Computed properties of InZrSc5Sn (Amm2)

This crystal was modelled from MgZr6Sn (P-6m2) by replacing 83.3% of the Zr by Sc in an ordered pattern, then replacing Mg by In.

How was it computed?
r2SCAN: meta-GGA DFT (our DFT code), gave the structure
HSE06: hybrid DFT (our DFT code), relaxed for itself
PBEsol: plane-wave DFT (our DFT code), relaxed for itself
MACE-MPA-0: machine-learned potential, relaxed for itself

Computing times, on virtual CPUs of a shared AMD EPYC server
Method | k-points | One run
r2SCAN (our DFT code) | 7×7×8 | 2.4 min on 1 CPU
r2SCAN (VASP) | 7×7×8 | not given
PBEsol (our DFT code) | 7×7×8 | 1.8 min on 1 CPU
r2SCAN+rVV10 (VASP) | 7×7×8 | not given
HSE06 (our DFT code) | 6×6×7 | 2 min on 6 CPUs
MACE-MPA-0 | n/a | under 1 s on 1 CPU
One run is the wall time to compute the 8-atom cell from scratch, at fixed geometry with those k-points, plus any analysis of its bands, orbitals and charges, which differs between methods.

HSE06 tends to make a metal's bands too wide and its moments too large, so a GGA is often nearer to measurement. The density of states is a broadened average over interpolated bands, and can be 20% or more from the value at the Fermi level itself. The k-mesh alone can make changes of about 3% in the density of states, so its trend here is hardly resolved.

Where are the atoms?
The crystal is orthorhombic (Amm2). Its primitive cell in fractional coordinates:
a, b, c = 6.441, 6.389, 5.142 Å; α, β, γ = 90°, 90°, 120.27°
In 0.001 0.002 0
Sc 0.498 0.5082 0
Sc 0.0102 0.5082 0
Sc 0.8234 0.1565 0.5
Sc 0.333 0.1565 0.5
Sc 0.8349 0.6698 0.5
Zr 0.5018 0.0036 0
Sn 0.331 0.662 0.5

What is known of its stability?
At 0 K, MACE-MPA-0 finds no imaginary vibration in a supercell of 64 atoms.

What does the calculation predict?
Property | r2SCAN | HSE06 | PBEsol | MACE-MPA-0
Formation energy (eV/atom) | −0.402 | −0.387 | −0.389 | −0.366
Volume per atom (Å³) | 22.84 | 22.96 | 21.97 | 22.82
Bulk modulus (GPa) | n/a | n/a | n/a | 65
Density of states at E_F (states/eV per atom) | 1.51 | 1.01 | 1.66 | n/a

It has no band gap in r2SCAN, and the states at the Fermi level are mainly Sc d. It has none in HSE06 either.